Relaxed structures: Ge3Si

In Ge3Si, every Si atom was replaced by C or Sn. Each began in the structure of Ge3Si, and the atoms and the lattice relaxed within its symmetry.

Ge3Si (R3m), relaxed in LDA (GPAW):
{"group": "R3m", "cell": {"a": 3.939, "c": 19.292}, "sites": [["Ge", "3a", 0, 0, 0.3764], ["Ge", "3a", 0, 0, 0.8735], ["Ge", "3a", 0, 0, 0], ["Si", "3a", 0, 0, 0.5001]]}

Ge3C (R3m), relaxed in LDA (GPAW):
{"group": "R3m", "cell": {"a": 3.575, "c": 18.12}, "sites": [["C", "3a", 0, 0, 0.501], ["Ge", "3a", 0, 0, 0.0023], ["Ge", "3a", 0, 0, 0.1362], ["Ge", "3a", 0, 0, 0.6105]]}

Ge3Sn (R3m), relaxed in LDA (GPAW):
{"group": "R3m", "cell": {"a": 4.133, "c": 20.284}, "sites": [["Ge", "3a", 0, 0, 0], ["Ge", "3a", 0, 0, 0.1201], ["Ge", "3a", 0, 0, 0.6295], ["Sn", "3a", 0, 0, 0.5004]]}
